LaAu3InAl (P2/m)

This crystal was built from LaAu3GaAl (P2/m; itself made from LaAg3Al2 by substitution) by replacing Ga by In.

We optimised the atoms and lattice with plane-wave PBE in Quantum ESPRESSO, keeping the symmetry. For comparison we relaxed it with the machine-learned potential PET-OMat-S.

Computing times, on virtual CPUs of a shared server
Method | k-points | One run
PBE (Quantum ESPRESSO) | 8×9×8 | 5 min on 16 CPUs
r2SCAN (VASP) | 8×9×8 | not given
PET-OMat-S | n/a | under 1 s on 1 CPU
One run is the wall time to compute the 6-atom cell from scratch, at fixed geometry with those k-points, plus any analysis of its bands, orbitals and charges, which differs between methods.

The density of states is a broadened average over interpolated bands, and can be 20% or more from the value at the Fermi level itself.

The crystal is monoclinic (P2/m). Its primitive cell in JSON:
{"lattice_angstrom": [[5.7126, 0.0, -0.1748], [0.0, 4.6021, 0.0], [-3.0191, 0.0, 5.0259]], "species": ["Al", "In", "La", "Au", "Au", "Au"], "fractional": [[0.0, 0.5, 0.5], [0.5, 0.5, 0.5], [0.0, 0.0, 0.0], [0.304, 0.0, 0.6542], [0.696, 0.0, 0.3458], [0.5, 0.5, 0.0]]}

Method | Formation energy (eV/atom) | Volume per atom (Å³) | Bulk modulus (GPa) | Density of states at E_F (states/eV per atom)
PBE | −0.583 | 21.62 | n/a | 0.46
PET-OMat-S | −0.599 | 21.53 | 89 | n/a

It has no band gap in PBE, and the states at the Fermi level are mainly Au d, La d and Au p.

At 0 K, PET-OMat-S finds a vibration that is very soft or unstable.